Relaxed structures: Ge2SiN4

In Ge2SiN4, one Ge atom in 12 (site 3 of 4) was replaced by Al or In. All runs used one cell of 42 atoms, in which the atoms and the lattice relaxed.

Ge2SiN4 (Pm), relaxed in PBE:
{"group": "Pm", "cell": {"a": 7.963, "b": 3.05, "c": 7.972, "beta": 119.81}, "sites": [["Ge", "1a", 0.1742, 0, 0.4095], ["Ge", "1a", 0.2293, 0, 0.8242], ["Ge", "1b", 0.4094, 0.5, 0.2365], ["Ge", "1b", 0.7637, 0.5, 0.1681], ["N", "1a", 0.3316, 0, 0.3029], ["N", "1a", 0.3448, 0, 0.6713], ["N", "1a", 0.6973, 0, 0.0163], ["N", "1a", 0.9576, 0, 0.6656], ["N", "1b", 0.028, 0.5, 0.3337], ["N", "1b", 0.3029, 0.5, 0.9713], ["N", "1b", 0.6689, 0.5, 0.6984], ["N", "1b", 0.6741, 0.5, 0.3432], ["Si", "1a", 0.5954, 0, 0.7637], ["Si", "1b", 0.8227, 0.5, 0.5954]]}

Al substituting for Ge (site 3 of 4) in Ge2SiN4 (Pm), 1 in 12, spin-polarized, relaxed in PBE:
42
Lattice="-3.9892 0 -6.9038 4.0128 0 -6.9175 0 -9.1277 0" pbc="T T T"
N 1.159 -6.084 -11.626
N 1.159 -3.044 -11.626
N 1.153 0 -11.639
Ge 0.289 -7.61 -11.031
Ge 0.291 -4.564 -11.03
Ge 0.289 -1.518 -11.031
N -0.045 -7.593 -9.199
N -0.047 -4.564 -9.196
N -0.045 -1.534 -9.199
N -2.467 -6.087 -8.926
N -2.467 -3.041 -8.926
N -2.456 0 -8.91
Si -1.661 -7.627 -8.475
Si -1.662 -4.564 -8.477
Si -1.661 -1.5 -8.475
Ge 1.469 -7.601 -8.126
Ge 1.444 -4.564 -8.102
Ge 1.469 -1.527 -8.126
N 1.445 -6.084 -7.103
N 1.445 -3.044 -7.103
N 1.472 0 -7.129
N -1.458 -7.6 -6.701
N -1.46 -4.564 -6.702
N -1.458 -1.527 -6.701
Si -1.436 -6.087 -5.749
Si -1.436 -3.041 -5.749
Si -1.425 0 -5.747
Ge 1.673 -6.087 -5.288
Ge 1.673 -3.041 -5.288
Ge 1.654 0 -5.305
N 2.557 -7.61 -4.807
N 2.558 -4.564 -4.796
N 2.557 -1.518 -4.807
N -0.064 0 -4.659
N -0.061 -6.078 -4.644
N -0.061 -3.049 -4.644
Ge -0.216 -6.101 -2.77
Ge -0.216 -3.027 -2.77
Al -0.189 0 -2.783
N -1.093 -7.605 -2.301
N -1.087 -4.564 -2.281
N -1.093 -1.522 -2.301

In substituting for Ge (site 3 of 4) in Ge2SiN4 (Pm), 1 in 12, spin-polarized, relaxed in PBE:
42
Lattice="-4.0143 0 -6.9547 4.0301 0 -6.9639 0 -9.2083 0" pbc="T T T"
N 1.144 -6.127 -11.711
N 1.144 -3.082 -11.711
N 1.171 0 -11.71
Ge 0.299 -7.669 -11.093
Ge 0.277 -4.604 -11.091
Ge 0.299 -1.539 -11.093
N -0.059 -7.634 -9.261
N -0.059 -1.574 -9.261
N -0.053 -4.604 -9.244
N -2.484 -6.134 -8.976
N -2.484 -3.075 -8.976
N -2.351 0 -8.867
Si -1.645 -7.665 -8.512
Si -1.668 -4.604 -8.517
Si -1.645 -1.543 -8.512
Ge 1.43 -7.627 -8.174
Ge 1.43 -1.581 -8.174
Ge 1.436 -4.604 -8.135
N 1.635 0 -7.265
N 1.412 -6.127 -7.12
N 1.412 -3.082 -7.12
N -1.481 -7.637 -6.74
N -1.471 -4.604 -6.732
N -1.481 -1.571 -6.74
Si -1.448 -6.128 -5.767
Si -1.448 -3.08 -5.767
Si -1.462 0 -5.845
Ge 1.733 0 -5.435
Ge 1.679 -6.141 -5.305
Ge 1.679 -3.067 -5.305
N -0.016 0 -4.906
N 2.582 -7.679 -4.846
N 2.563 -4.604 -4.812
N 2.582 -1.529 -4.846
N -0.061 -6.123 -4.657
N -0.061 -3.086 -4.657
Ge -0.212 -6.105 -2.78
Ge -0.212 -3.103 -2.78
In -0.21 0 -2.829
N -1.239 -7.506 -2.382
N -1.239 -1.703 -2.382
N -1.09 -4.604 -2.252
